Relaxed structures: LiCl

Hydrostatic pressure was applied to LiCl. The atoms and the lattice relaxed at each pressure.

LiCl (P63mc), at 1 GPa, relaxed in PBE (VASP):
{"group": "P6_3mc", "cell": {"a": 3.875, "c": 6.194}, "sites": [["Cl", "2b", "1/3", "2/3", 0.3781], ["Li", "2b", "1/3", "2/3", 0.9969]]}

LiCl (P63mc), at 2 GPa, relaxed in PBE (VASP):
{"group": "P6_3mc", "cell": {"a": 3.836, "c": 6.12}, "sites": [["Cl", "2b", "1/3", "2/3", 0.3784], ["Li", "2b", "1/3", "2/3", 0.9966]]}

LiCl (P63mc), at 3 GPa, relaxed in PBE (VASP):
{"group": "P6_3mc", "cell": {"a": 3.802, "c": 6.052}, "sites": [["Cl", "2b", "1/3", "2/3", 0.3788], ["Li", "2b", "1/3", "2/3", 0.9962]]}

LiCl (P63mc), at 4 GPa, relaxed in PBE (VASP):
{"group": "P6_3mc", "cell": {"a": 3.773, "c": 5.989}, "sites": [["Cl", "2b", "1/3", "2/3", 0.3792], ["Li", "2b", "1/3", "2/3", 0.9958]]}
